Relaxed structures from a DFT study of interstitial Mg in C (Fd-3m)

They can include metastable forms and reference structures, such as a clean host or a free molecule. Learned potentials proposed many of the starting structures, and made any amorphous part.

A periodic cell (C128Mg, charge +1, net moment 1 μB), relaxed in DD-RSH-CAM:
129
Lattice="7.1195 -7.1195 0 7.1195 0 7.1195 0 -7.1195 7.1195" pbc="T T T"
C 6.679 -5.784 1.342
C 4.898 -4.002 1.342
C 3.111 -2.24 1.324
C 1.323 -0.452 1.324
C 7.559 -8.455 2.222
C 5.784 -6.673 2.229
C 4.007 -4.896 2.228
C 2.225 -3.121 2.223
C 6.674 -7.562 3.114
C 4.896 -5.786 3.117
C 8.439 -5.79 3.106
C 3.119 -4.009 3.114
C 6.673 -4.008 3.117
C 1.346 -2.217 3.113
C 4.891 -2.242 3.106
C 3.034 -0.529 3.056
C 7.614 -10.186 3.999
C 9.32 -8.479 3.998
C 5.789 -8.444 4.006
C 4.006 -6.674 4.007
C 7.556 -6.675 4.003
C 2.235 -4.891 4.007
C 5.783 -4.897 4.006
C 4.004 -3.124 4.004
C 6.697 -9.313 4.901
C 4.898 -7.561 4.895
C 8.443 -7.57 4.893
C 3.121 -5.784 4.895
C 6.671 -5.786 4.896
C 10.122 -5.805 4.885
C 1.368 -3.985 4.901
C 4.895 -4.01 4.896
C 8.444 -4.003 4.895
C 3.112 -2.238 4.894
C 6.678 -2.237 4.895
C 4.879 -0.558 4.888
C 7.626 -11.992 5.824
C 5.808 -10.172 5.825
C 9.356 -10.23 5.792
C 11.113 -8.485 5.794
C 4.005 -8.45 5.784
C 7.568 -8.443 5.792
C 2.23 -6.673 5.784
C 5.782 -6.674 5.786
C 9.313 -6.686 5.794
C 4.006 -4.897 5.787
C 7.555 -4.895 5.786
C 5.784 -3.125 5.786
C 6.691 -11.11 6.693
C 4.902 -9.324 6.689
C 8.461 -9.34 6.68
C 3.114 -7.567 6.666
C 6.674 -7.559 6.679
C 10.234 -7.567 6.676
C 1.357 -5.78 6.688
C 4.894 -5.787 6.673
C 8.44 -5.784 6.683
C 12.016 -5.787 6.748
C 3.123 -4.006 6.679
C 6.672 -4.01 6.678
C 10.209 -3.979 6.703
C 4.897 -2.241 6.683
C 8.454 -2.229 6.669
C 6.702 -0.474 6.702
C 3.997 -6.682 7.548
C 7.571 -13.794 7.571
C 5.793 -12.005 7.585
C 9.342 -12.017 7.561
C 4.005 -10.228 7.57
C 7.573 -10.226 7.58
C 11.127 -10.24 7.575
C 2.221 -8.459 7.555
C 5.781 -8.458 7.561
C 9.344 -8.454 7.571
C 12.901 -8.466 7.576
C 7.558 -6.673 7.574
C 11.117 -6.682 7.585
C 5.781 -4.899 7.567
C 9.334 -4.898 7.575
C 7.562 -3.118 7.563
C 4.892 -7.596 8.422
C 3.086 -5.788 8.423
C 8.459 -11.127 8.46
C 6.675 -9.341 8.46
C 10.238 -9.347 8.461
C 8.453 -7.563 8.461
C 12.015 -7.568 8.465
C 6.665 -5.785 8.459
C 10.233 -5.786 8.465
C 4.897 -4.016 8.46
C 8.454 -4.01 8.453
C 6.673 -2.228 8.453
C 9.31 -13.806 9.316
C 7.561 -12.015 9.346
C 11.088 -12.039 9.302
C 5.784 -10.238 9.346
C 12.91 -10.227 9.345
C 3.992 -8.49 9.316
C 11.126 -8.454 9.347
C 5.758 -6.713 9.3
C 9.344 -6.674 9.348
C 7.571 -4.889 9.344
C 9.346 -10.236 9.352
C 7.562 -8.452 9.353
C 4.73 -5.952 10.016
C 10.242 -11.137 10.238
C 8.456 -9.345 10.241
C 12.022 -9.333 10.232
C 6.662 -7.558 10.238
C 10.239 -7.563 10.236
C 8.467 -5.779 10.231
C 6.755 -3.927 10.216
C 10.976 -13.938 10.975
C 9.315 -12.012 11.117
C 7.561 -10.238 11.126
C 11.136 -10.215 11.12
C 5.786 -8.485 11.117
C 9.346 -8.452 11.124
C 7.585 -6.662 11.12
C 13.17 -11.743 11.222
Mg 12.041 -12.879 11.833
C 12.083 -10.977 12.041
C 10.238 -9.338 12.012
C 8.462 -7.563 12.013
C 6.822 -5.721 12.041
C 9.337 -10.228 12.9
C 7.571 -8.463 12.901
C 12.975 -13.855 12.989
C 11.065 -11.946 12.986

A periodic cell (C128Mg), relaxed in DD-RSH-CAM:
129
Lattice="7.1195 -7.1195 0 7.1195 0 7.1195 0 -7.1195 7.1195" pbc="T T T"
C 6.677 -5.785 1.339
C 4.896 -4.005 1.339
C 3.11 -2.246 1.32
C 1.317 -0.452 1.321
C 7.558 -8.457 2.222
C 5.784 -6.674 2.228
C 4.006 -4.896 2.228
C 2.223 -3.121 2.221
C 6.674 -7.563 3.115
C 4.896 -5.786 3.117
C 8.439 -5.792 3.104
C 3.118 -4.008 3.114
C 6.674 -4.008 3.117
C 1.349 -2.214 3.114
C 4.889 -2.243 3.105
C 3.022 -0.541 3.057
C 7.619 -10.18 3.99
C 9.316 -8.483 3.995
C 5.791 -8.444 4.009
C 4.006 -6.674 4.008
C 7.556 -6.675 4.004
C 2.235 -4.888 4.009
C 5.783 -4.896 4.007
C 4.004 -3.124 4.004
C 6.703 -9.309 4.905
C 4.899 -7.561 4.896
C 8.445 -7.571 4.893
C 3.12 -5.783 4.896
C 6.671 -5.787 4.897
C 10.136 -5.812 4.88
C 1.373 -3.98 4.903
C 4.895 -4.01 4.898
C 8.446 -4.006 4.894
C 3.112 -2.236 4.893
C 6.675 -2.235 4.894
C 4.872 -0.544 4.884
C 7.635 -11.991 5.835
C 5.809 -10.163 5.837
C 9.36 -10.229 5.793
C 4.007 -8.451 5.786
C 11.113 -8.481 5.792
C 7.57 -8.439 5.793
C 2.228 -6.673 5.786
C 5.782 -6.673 5.789
C 9.318 -6.687 5.791
C 4.006 -4.898 5.789
C 7.556 -4.897 5.788
C 5.783 -3.124 5.789
C 6.696 -11.104 6.698
C 4.905 -9.321 6.695
C 8.462 -9.339 6.683
C 3.114 -7.568 6.665
C 6.674 -7.56 6.682
C 10.233 -7.568 6.677
C 1.36 -5.776 6.692
C 4.893 -5.789 6.676
C 8.441 -5.788 6.684
C 12.015 -5.786 6.726
C 3.122 -4.007 6.682
C 6.67 -4.012 6.68
C 10.216 -3.989 6.693
C 4.894 -2.241 6.685
C 8.452 -2.229 6.669
C 6.693 -0.465 6.692
C 7.567 -13.793 7.566
C 5.794 -12.004 7.58
C 9.338 -12.019 7.561
C 4.005 -10.232 7.565
C 7.574 -10.225 7.586
C 11.128 -10.246 7.579
C 2.219 -8.461 7.554
C 5.779 -8.462 7.56
C 9.344 -8.455 7.575
C 12.902 -8.465 7.572
C 3.994 -6.685 7.55
C 7.553 -6.672 7.579
C 11.119 -6.68 7.579
C 5.778 -4.902 7.573
C 9.334 -4.898 7.572
C 7.56 -3.12 7.564
C 4.896 -7.604 8.418
C 3.078 -5.783 8.42
C 8.462 -11.125 8.463
C 6.676 -9.34 8.463
C 10.24 -9.349 8.464
C 8.453 -7.561 8.464
C 12.015 -7.568 8.461
C 6.656 -5.789 8.469
C 10.233 -5.786 8.461
C 4.895 -4.026 8.47
C 8.451 -4.012 8.455
C 6.671 -2.23 8.455
C 9.304 -13.81 9.313
C 11.081 -12.057 9.304
C 7.56 -12.015 9.345
C 5.784 -10.239 9.345
C 3.987 -8.495 9.312
C 11.128 -8.454 9.349
C 5.74 -6.723 9.302
C 9.344 -6.671 9.349
C 9.351 -10.238 9.358
C 12.911 -10.235 9.351
C 7.561 -8.45 9.357
C 7.561 -4.889 9.35
C 4.666 -6.022 9.98
C 10.251 -11.141 10.242
C 8.457 -9.344 10.242
C 12.025 -9.336 10.233
C 6.66 -7.552 10.24
C 10.238 -7.563 10.238
C 8.463 -5.776 10.232
C 6.755 -3.926 10.231
C 10.969 -13.948 10.95
C 9.319 -12.015 11.117
C 7.562 -10.237 11.127
C 11.149 -10.219 11.125
C 5.783 -8.481 11.117
C 9.346 -8.452 11.128
C 7.578 -6.65 11.124
C 13.232 -11.675 11.317
Mg 12.064 -12.851 11.731
C 12.118 -10.97 12.049
C 10.242 -9.342 12.013
C 8.457 -7.558 12.013
C 6.824 -5.688 12.051
C 9.339 -10.232 12.899
C 7.567 -8.46 12.899
C 12.956 -13.839 12.971
C 11.08 -11.964 12.971

A periodic cell (C128Mg, charge -1, net moment 1 μB), relaxed in DD-RSH-CAM:
129
Lattice="7.1195 -7.1195 0 7.1195 0 7.1195 0 -7.1195 7.1195" pbc="T T T"
C 6.671 -5.773 1.317
C 4.904 -4.008 1.297
C 3.121 -2.21 1.316
C 1.332 -0.424 1.325
C 3.954 -4.95 2.144
C 7.558 -8.45 2.209
C 5.762 -6.716 2.167
C 2.223 -3.107 2.199
C 4.777 -5.994 2.973
C 6.663 -7.604 3.058
C 8.422 -5.762 3.109
C 3.09 -3.975 3.077
C 1.335 -2.216 3.096
C 4.884 -2.172 3.074
C 3.107 -0.425 3.096
Mg 5.194 -4.331 3.585
C 3.905 -2.983 3.903
C 7.567 -10.233 3.985
C 5.762 -8.486 3.974
C 9.326 -8.431 3.99
C 3.962 -6.734 3.955
C 7.523 -6.731 3.952
C 2.237 -4.883 3.985
C 6.436 -6.164 4.72
C 6.669 -9.354 4.867
C 4.821 -7.653 4.874
C 8.433 -7.563 4.858
C 3.145 -5.78 4.865
C 10.216 -5.764 4.87
C 1.347 -4 4.872
C 8.502 -3.898 4.882
C 3.106 -2.198 4.857
C 6.682 -2.189 4.889
C 4.889 -0.425 4.874
C 6.405 -4.897 5.083
C 5.261 -4.225 5.418
C 9.302 -6.644 5.74
C 7.57 -12.006 5.761
C 5.779 -10.237 5.761
C 9.362 -10.231 5.751
C 3.97 -8.487 5.764
C 7.558 -8.463 5.755
C 11.113 -8.433 5.758
C 5.685 -6.826 5.761
C 2.236 -6.657 5.762
C 4.05 -4.938 5.841
C 7.596 -4.614 5.827
C 5.844 -3.019 5.928
C 6.679 -11.12 6.646
C 8.461 -9.344 6.638
C 6.651 -7.592 6.643
C 10.212 -7.543 6.635
C 12.007 -5.774 6.645
C 8.399 -5.727 6.611
C 3.143 -4.004 6.65
C 4.888 -9.352 6.654
C 3.116 -7.559 6.66
C 4.89 -5.854 6.709
C 1.347 -5.771 6.651
C 10.232 -3.987 6.651
C 4.891 -2.178 6.683
C 8.474 -2.179 6.675
C 6.676 -0.421 6.657
C 6.764 -3.847 6.819
C 7.566 -13.773 7.547
C 5.786 -12.012 7.536
C 9.364 -12 7.53
C 4.004 -10.232 7.548
C 7.574 -10.227 7.526
C 11.127 -10.22 7.547
C 5.782 -8.451 7.535
C 9.335 -8.442 7.528
C 12.897 -8.432 7.547
C 11.106 -6.669 7.52
C 7.531 -6.647 7.51
C 9.313 -4.875 7.519
C 2.231 -8.425 7.553
C 4.002 -6.69 7.574
C 5.815 -4.882 7.588
C 7.611 -3.033 7.638
C 8.483 -11.122 8.404
C 6.682 -9.311 8.398
C 10.232 -9.337 8.425
C 4.896 -7.559 8.437
C 12.013 -7.575 8.403
C 8.439 -7.54 8.406
C 3.112 -5.777 8.443
C 6.679 -5.773 8.449
C 10.192 -5.779 8.386
C 4.898 -3.998 8.444
C 8.466 -3.977 8.452
C 6.683 -2.189 8.464
C 9.33 -13.771 9.34
C 7.59 -11.98 9.302
C 11.118 -12.004 9.329
C 5.842 -10.174 9.277
C 9.345 -10.216 9.314
C 12.903 -10.228 9.329
C 11.113 -8.456 9.311
C 4.009 -8.424 9.312
C 7.564 -8.423 9.305
C 5.782 -6.664 9.33
C 9.324 -6.668 9.304
C 7.572 -4.883 9.333
C 6.867 -10.978 10.098
C 10.224 -11.114 10.212
C 12.003 -9.355 10.205
C 8.473 -9.292 10.206
C 10.2 -7.582 10.206
C 6.676 -7.547 10.214
C 4.89 -5.773 10.217
C 8.46 -5.773 10.214
C 6.677 -3.998 10.217
C 11.112 -13.776 11.105
C 9.324 -11.986 11.117
C 12.901 -12.006 11.104
C 7.614 -10.156 11.075
C 11.113 -10.232 11.101
C 5.779 -8.432 11.11
C 9.338 -8.438 11.091
C 7.567 -6.659 11.104
C 12.008 -11.12 11.991
C 10.227 -9.335 11.994
C 8.463 -7.543 11.992
C 6.676 -5.773 11.992
C 12.901 -13.778 12.882
C 11.113 -12.003 12.88
C 9.368 -10.184 12.886
C 7.572 -8.42 12.889

A periodic cell (C128Mg, charge -2), relaxed in DD-RSH-CAM:
129
Lattice="7.1195 -7.1195 0 7.1195 0 7.1195 0 -7.1195 7.1195" pbc="T T T"
C 6.671 -5.771 1.317
C 4.9 -4.009 1.296
C 3.118 -2.208 1.313
C 1.331 -0.423 1.326
C 3.951 -4.951 2.139
C 7.554 -8.445 2.211
C 5.759 -6.701 2.171
C 2.217 -3.108 2.194
C 4.754 -5.971 2.946
C 6.665 -7.592 3.066
C 8.42 -5.765 3.115
C 3.084 -3.962 3.07
C 1.334 -2.213 3.095
C 4.872 -2.174 3.07
C 3.107 -0.427 3.096
Mg 5.193 -4.343 3.641
C 3.963 -6.72 3.948
C 3.886 -2.978 3.879
C 7.566 -10.231 3.983
C 5.762 -8.48 3.974
C 9.33 -8.435 3.995
C 7.535 -6.739 3.97
C 2.236 -4.878 3.981
C 6.477 -6.184 4.76
C 3.11 -2.205 4.847
C 6.669 -9.353 4.866
C 4.817 -7.649 4.872
C 8.443 -7.569 4.857
C 3.146 -5.774 4.861
C 10.217 -5.764 4.869
C 1.347 -3.999 4.87
C 8.502 -3.894 4.882
C 6.68 -2.19 4.886
C 4.888 -0.428 4.872
C 6.431 -4.941 5.13
C 5.29 -4.251 5.442
C 9.304 -6.644 5.739
C 7.57 -12.004 5.758
C 5.78 -10.236 5.76
C 9.365 -10.232 5.75
C 3.966 -8.487 5.758
C 7.558 -8.463 5.756
C 11.114 -8.438 5.755
C 5.679 -6.838 5.754
C 2.237 -6.654 5.758
C 4.062 -4.937 5.843
C 7.612 -4.606 5.836
C 5.849 -3.029 5.924
C 6.678 -11.12 6.646
C 8.461 -9.346 6.637
C 6.645 -7.595 6.645
C 10.214 -7.544 6.634
C 1.347 -5.77 6.649
C 12.007 -5.774 6.645
C 8.404 -5.721 6.61
C 3.148 -4.006 6.648
C 10.232 -3.985 6.649
C 4.885 -9.352 6.651
C 3.114 -7.558 6.657
C 4.89 -5.861 6.712
C 4.895 -2.184 6.678
C 8.474 -2.175 6.675
C 6.676 -0.42 6.656
C 6.772 -3.84 6.822
C 7.565 -13.771 7.546
C 5.785 -12.01 7.536
C 9.365 -12 7.529
C 4.003 -10.231 7.546
C 7.573 -10.228 7.527
C 11.129 -10.221 7.545
C 5.781 -8.455 7.535
C 9.334 -8.442 7.527
C 12.896 -8.432 7.545
C 11.105 -6.669 7.52
C 7.53 -6.645 7.505
C 9.313 -4.874 7.518
C 2.23 -8.422 7.552
C 4.002 -6.693 7.574
C 5.819 -4.884 7.591
C 7.614 -3.027 7.642
C 8.481 -11.124 8.405
C 6.676 -9.316 8.399
C 10.233 -9.336 8.424
C 4.894 -7.559 8.435
C 12.016 -7.571 8.404
C 8.436 -7.54 8.403
C 3.112 -5.778 8.442
C 10.188 -5.772 8.382
C 4.9 -3.999 8.443
C 8.464 -3.974 8.449
C 6.679 -5.773 8.45
C 6.684 -2.185 8.464
C 9.329 -13.77 9.342
C 7.584 -11.979 9.308
C 11.117 -12.003 9.328
C 5.836 -10.181 9.28
C 9.344 -10.217 9.312
C 12.903 -10.226 9.328
C 11.114 -8.453 9.311
C 4.011 -8.422 9.308
C 7.561 -8.426 9.303
C 5.781 -6.665 9.329
C 9.322 -6.665 9.3
C 7.571 -4.881 9.332
C 6.854 -10.979 10.096
C 10.223 -11.113 10.212
C 12.005 -9.352 10.205
C 8.471 -9.293 10.206
C 10.2 -7.577 10.205
C 6.673 -7.549 10.212
C 4.889 -5.773 10.216
C 8.459 -5.771 10.211
C 6.676 -3.997 10.216
C 11.112 -13.776 11.104
C 9.322 -11.986 11.117
C 12.9 -12.005 11.103
C 7.606 -10.16 11.073
C 11.112 -10.23 11.1
C 5.775 -8.436 11.106
C 9.337 -8.436 11.088
C 7.565 -6.658 11.101
C 12.007 -11.118 11.989
C 10.225 -9.334 11.993
C 8.463 -7.542 11.99
C 6.676 -5.773 11.992
C 12.899 -13.778 12.88
C 11.114 -12.002 12.879
C 9.368 -10.182 12.884
C 7.571 -8.419 12.886

A periodic cell (C128Mg, charge -4), relaxed in DD-RSH-CAM:
129
Lattice="7.1195 -7.1195 0 7.1195 0 7.1195 0 -7.1195 7.1195" pbc="T T T"
C 4.906 -4.003 1.331
C 3.114 -2.261 1.301
C 1.342 -0.447 1.341
C 6.711 -5.769 1.371
C 7.561 -8.462 2.228
C 5.796 -6.672 2.235
C 4.01 -4.896 2.218
C 2.216 -3.127 2.22
C 3.019 -0.567 3.006
C 6.68 -7.563 3.121
C 4.902 -5.784 3.114
C 8.457 -5.781 3.114
C 3.116 -4.017 3.109
C 6.679 -4.003 3.112
C 4.906 -2.28 3.067
C 1.331 -2.23 3.122
C 7.586 -10.215 4.001
C 9.314 -8.479 3.981
C 5.788 -8.448 4.011
C 4.009 -6.671 4.004
C 7.57 -6.669 4.005
C 2.229 -4.892 4.008
C 5.786 -4.894 4.004
C 4.003 -3.134 3.989
C 4.747 -0.694 4.635
C 6.686 -9.327 4.908
C 4.897 -7.561 4.897
C 8.469 -7.546 4.887
C 3.119 -5.784 4.896
C 6.676 -5.779 4.896
C 1.364 -3.988 4.908
C 4.895 -4.008 4.889
C 8.416 -3.967 4.881
C 3.097 -2.248 4.887
C 6.671 -2.222 4.883
C 10.033 -5.562 5.004
C 11.11 -8.481 5.719
C 7.639 -11.984 5.822
C 5.776 -10.191 5.828
C 9.351 -10.234 5.78
C 4.002 -8.447 5.785
C 7.577 -8.434 5.782
C 2.229 -6.668 5.789
C 5.787 -6.67 5.784
C 9.33 -6.617 5.788
C 4.01 -4.895 5.785
C 7.549 -4.882 5.788
C 5.782 -3.112 5.78
C 10.273 -7.528 6.634
C 6.696 -11.097 6.705
C 4.902 -9.33 6.688
C 8.474 -9.327 6.672
C 3.116 -7.563 6.668
C 6.68 -7.56 6.674
C 1.371 -5.772 6.699
C 4.896 -5.788 6.674
C 8.436 -5.779 6.692
C 3.124 -4.003 6.679
C 6.662 -4.004 6.679
C 10.184 -3.932 6.7
C 4.898 -2.218 6.658
C 8.431 -2.203 6.668
C 6.746 -0.459 6.718
C 12.239 -5.872 6.858
C 5.784 -8.467 7.546
C 9.371 -8.429 7.546
C 7.607 -13.809 7.601
C 5.824 -11.994 7.621
C 9.353 -12.016 7.569
C 3.999 -10.233 7.564
C 7.582 -10.217 7.572
C 11.136 -10.236 7.569
C 2.217 -8.459 7.558
C 12.914 -8.46 7.565
C 4.004 -6.686 7.553
C 7.556 -6.663 7.574
C 11.185 -6.671 7.567
C 5.779 -4.902 7.576
C 9.331 -4.88 7.576
C 7.552 -3.114 7.57
C 10.248 -9.335 8.449
C 4.905 -7.603 8.408
C 8.465 -7.556 8.447
C 3.098 -5.791 8.441
C 10.255 -5.778 8.442
C 8.471 -11.118 8.463
C 6.684 -9.342 8.451
C 12.022 -7.574 8.466
C 6.667 -5.8 8.463
C 4.893 -4.031 8.478
C 8.438 -4.016 8.467
C 6.663 -2.237 8.464
C 9.319 -13.818 9.328
C 11.105 -12.085 9.339
C 5.783 -10.256 9.322
C 9.361 -10.229 9.347
C 3.976 -8.525 9.277
C 11.135 -8.453 9.348
C 7.573 -8.447 9.343
C 5.769 -6.72 9.289
C 9.35 -6.665 9.338
C 7.583 -12.014 9.364
C 12.9 -10.249 9.366
C 7.545 -4.902 9.361
C 4.723 -6.065 10.013
C 10.245 -11.135 10.238
C 8.458 -9.338 10.231
C 12.013 -9.337 10.234
C 6.672 -7.565 10.231
C 10.239 -7.558 10.231
C 8.45 -5.784 10.238
C 6.693 -3.978 10.288
C 4.018 -7.036 10.803
C 9.289 -11.978 11.116
C 7.545 -10.216 11.127
C 11.132 -10.208 11.118
C 5.787 -8.522 11.076
C 9.342 -8.441 11.124
C 7.552 -6.659 11.144
C 13.096 -11.772 11.34
Mg 11.907 -13.046 11.983
C 10.227 -9.325 12.015
C 8.45 -7.555 12.016
C 12.019 -11.012 12.05
C 6.786 -5.713 12.112
C 10.871 -11.785 12.841
C 9.302 -10.188 12.919
C 7.56 -8.453 12.906
C 13.154 -13.677 13.165

A periodic cell (C128Mg, charge -3, net moment 1 μB), relaxed in DD-RSH-CAM:
129
Lattice="7.1195 -7.1195 0 7.1195 0 7.1195 0 -7.1195 7.1195" pbc="T T T"
C 6.668 -5.77 1.314
C 4.901 -4.006 1.293
C 3.118 -2.208 1.311
C 1.33 -0.424 1.324
C 3.948 -4.947 2.135
C 7.551 -8.446 2.209
C 5.753 -6.696 2.168
C 2.216 -3.109 2.193
C 4.733 -5.966 2.924
C 6.664 -7.59 3.065
C 8.415 -5.766 3.115
C 3.086 -3.963 3.064
C 1.333 -2.213 3.094
C 4.869 -2.181 3.068
C 3.105 -0.428 3.095
Mg 5.232 -4.375 3.671
C 3.966 -6.711 3.947
C 3.884 -2.984 3.861
C 7.566 -10.23 3.984
C 5.764 -8.477 3.974
C 9.329 -8.437 3.995
C 7.52 -6.735 3.962
C 2.238 -4.878 3.977
C 6.455 -6.172 4.724
C 3.116 -2.215 4.841
C 6.67 -9.351 4.866
C 4.83 -7.639 4.874
C 8.441 -7.564 4.853
C 3.145 -5.768 4.859
C 10.214 -5.765 4.869
C 1.348 -3.999 4.869
C 8.498 -3.906 4.893
C 6.678 -2.196 4.887
C 4.887 -0.431 4.871
C 6.456 -4.924 5.147
C 5.28 -4.234 5.453
C 9.301 -6.644 5.743
C 7.57 -12.004 5.757
C 5.78 -10.234 5.758
C 9.368 -10.235 5.751
C 3.97 -8.482 5.755
C 7.561 -8.46 5.755
C 11.115 -8.443 5.754
C 5.703 -6.829 5.754
C 2.239 -6.652 5.756
C 4.071 -4.93 5.859
C 7.613 -4.614 5.873
C 5.843 -3.029 5.926
C 6.678 -11.119 6.643
C 4.886 -9.348 6.649
C 8.463 -9.347 6.635
C 10.212 -7.547 6.631
C 1.348 -5.77 6.649
C 12.006 -5.775 6.643
C 8.411 -5.725 6.626
C 10.23 -3.986 6.648
C 3.116 -7.557 6.655
C 6.652 -7.592 6.651
C 4.894 -5.857 6.711
C 3.148 -4.01 6.653
C 4.895 -2.183 6.682
C 8.473 -2.177 6.675
C 6.676 -0.422 6.655
C 6.775 -3.839 6.83
C 7.564 -13.771 7.545
C 5.784 -12.009 7.533
C 9.364 -12 7.529
C 4.003 -10.23 7.543
C 7.574 -10.227 7.525
C 11.129 -10.222 7.547
C 5.785 -8.452 7.533
C 2.23 -8.421 7.549
C 9.334 -8.444 7.528
C 12.895 -8.431 7.546
C 11.103 -6.669 7.517
C 7.533 -6.647 7.512
C 9.313 -4.878 7.521
C 4.006 -6.693 7.571
C 5.818 -4.883 7.592
C 7.613 -3.025 7.644
C 8.481 -11.127 8.404
C 6.672 -9.312 8.396
C 10.232 -9.337 8.427
C 4.894 -7.559 8.434
C 12.015 -7.569 8.403
C 8.436 -7.542 8.407
C 3.112 -5.78 8.441
C 10.188 -5.769 8.381
C 4.9 -4 8.445
C 6.679 -5.771 8.453
C 8.463 -3.972 8.45
C 6.684 -2.184 8.466
C 9.326 -13.769 9.342
C 7.578 -11.977 9.304
C 11.115 -12.004 9.329
C 5.84 -10.183 9.271
C 9.342 -10.219 9.315
C 12.903 -10.225 9.329
C 11.113 -8.452 9.312
C 4.013 -8.424 9.307
C 7.559 -8.428 9.306
C 5.781 -6.665 9.329
C 9.322 -6.666 9.3
C 7.571 -4.88 9.333
C 6.854 -10.965 10.065
C 10.221 -11.117 10.214
C 12.005 -9.35 10.206
C 8.467 -9.299 10.21
C 6.671 -7.552 10.213
C 10.201 -7.574 10.208
C 4.888 -5.775 10.217
C 8.458 -5.77 10.211
C 6.676 -3.997 10.217
C 11.109 -13.778 11.105
C 9.318 -11.991 11.119
C 12.9 -12.006 11.103
C 7.598 -10.172 11.076
C 11.111 -10.229 11.1
C 5.773 -8.442 11.106
C 9.337 -8.437 11.088
C 7.565 -6.66 11.101
C 12.006 -11.118 11.989
C 10.226 -9.333 11.994
C 8.463 -7.543 11.992
C 6.675 -5.774 11.99
C 12.898 -13.78 12.879
C 11.112 -12.003 12.878
C 9.367 -10.183 12.884
C 7.57 -8.421 12.885

A periodic cell (C128Mg, charge +1, net moment 1 μB), relaxed in DD-RSH-CAM:
129
Lattice="7.1195 -7.1195 0 7.1195 0 7.1195 0 -7.1195 7.1195" pbc="T T T"
C 6.679 -5.792 1.345
C 4.897 -4.007 1.341
C 3.122 -2.222 1.33
C 1.337 -0.441 1.331
C 7.567 -8.45 2.224
C 5.781 -6.681 2.235
C 4.003 -4.897 2.229
C 2.233 -3.111 2.219
C 6.677 -7.563 3.117
C 4.896 -5.786 3.118
C 8.447 -5.785 3.111
C 3.124 -4.002 3.112
C 6.673 -4.008 3.116
C 1.349 -2.211 3.108
C 4.896 -2.232 3.116
C 3.089 -0.471 3.085
C 7.593 -10.201 3.99
C 9.338 -8.462 4.004
C 5.785 -8.447 4.004
C 4.001 -6.674 4.005
C 7.56 -6.676 4.006
C 2.238 -4.887 3.996
C 5.781 -4.897 4.006
C 4.003 -3.12 4.006
C 6.686 -9.328 4.888
C 4.895 -7.56 4.893
C 8.45 -7.568 4.895
C 3.117 -5.782 4.891
C 6.674 -5.785 4.894
C 10.163 -5.785 4.895
C 1.369 -3.972 4.892
C 4.896 -4.009 4.896
C 8.446 -4.001 4.894
C 3.101 -2.246 4.901
C 6.679 -2.236 4.902
C 4.865 -0.593 4.964
C 7.605 -11.977 5.755
C 5.791 -10.205 5.787
C 9.347 -10.231 5.782
C 7.562 -8.452 5.784
C 11.08 -8.519 5.808
C 4.001 -8.447 5.783
C 2.22 -6.671 5.779
C 5.782 -6.674 5.782
C 9.323 -6.687 5.795
C 4.001 -4.897 5.782
C 7.56 -4.897 5.784
C 5.781 -3.126 5.789
C 12.79 -6.955 6.064
C 6.672 -11.132 6.661
C 4.896 -9.333 6.676
C 8.449 -9.349 6.674
C 3.113 -7.56 6.669
C 6.675 -7.563 6.672
C 10.216 -7.583 6.691
C 1.329 -5.784 6.661
C 4.895 -5.783 6.669
C 8.449 -5.785 6.678
C 3.111 -4.01 6.673
C 6.677 -4.007 6.672
C 10.209 -3.976 6.699
C 4.89 -2.256 6.697
C 8.457 -2.222 6.669
C 11.986 -5.855 6.821
C 6.693 -0.523 6.752
C 7.563 -13.801 7.57
C 5.786 -12.029 7.585
C 9.332 -12.018 7.556
C 4.008 -10.228 7.57
C 7.554 -10.239 7.562
C 11.115 -10.248 7.568
C 2.225 -8.452 7.56
C 5.782 -8.453 7.561
C 9.326 -8.465 7.573
C 12.911 -8.505 7.614
C 4.001 -6.674 7.555
C 7.562 -6.676 7.561
C 11.08 -6.7 7.627
C 5.785 -4.895 7.555
C 9.338 -4.896 7.571
C 7.567 -3.115 7.559
C 4.895 -7.567 8.441
C 3.106 -5.784 8.437
C 6.686 -5.779 8.437
C 4.899 -3.999 8.442
C 8.468 -3.999 8.44
C 8.448 -11.127 8.451
C 10.229 -9.35 8.459
C 6.67 -9.345 8.455
C 8.449 -7.565 8.459
C 12.009 -7.587 8.486
C 10.221 -5.792 8.475
C 6.68 -2.234 8.463
C 9.333 -13.793 9.332
C 7.56 -12.017 9.345
C 11.112 -12.004 9.313
C 5.782 -10.238 9.346
C 9.334 -10.236 9.345
C 12.912 -10.211 9.319
C 4.007 -8.462 9.336
C 7.553 -8.454 9.348
C 5.791 -6.679 9.313
C 9.346 -6.674 9.34
C 7.592 -4.882 9.309
C 11.115 -8.46 9.356
C 4.907 -5.764 10.119
C 6.734 -3.921 10.15
C 10.234 -11.123 10.231
C 8.448 -9.342 10.236
C 12.018 -9.333 10.227
C 6.671 -7.552 10.242
C 10.23 -7.564 10.238
C 8.488 -5.782 10.202
C 13.053 -11.867 10.976
C 11.04 -13.864 11.067
C 9.323 -12.008 11.117
C 7.559 -10.237 11.125
C 11.112 -10.204 11.112
C 5.786 -8.478 11.138
C 9.332 -8.448 11.126
C 7.605 -6.647 11.086
C 6.898 -5.61 11.839
Mg 12.207 -12.935 12.042
C 12.026 -11.012 11.991
C 10.226 -9.328 12.013
C 8.449 -7.552 12.013
C 9.333 -10.225 12.902
C 7.563 -8.461 12.91
C 11.041 -11.958 12.973
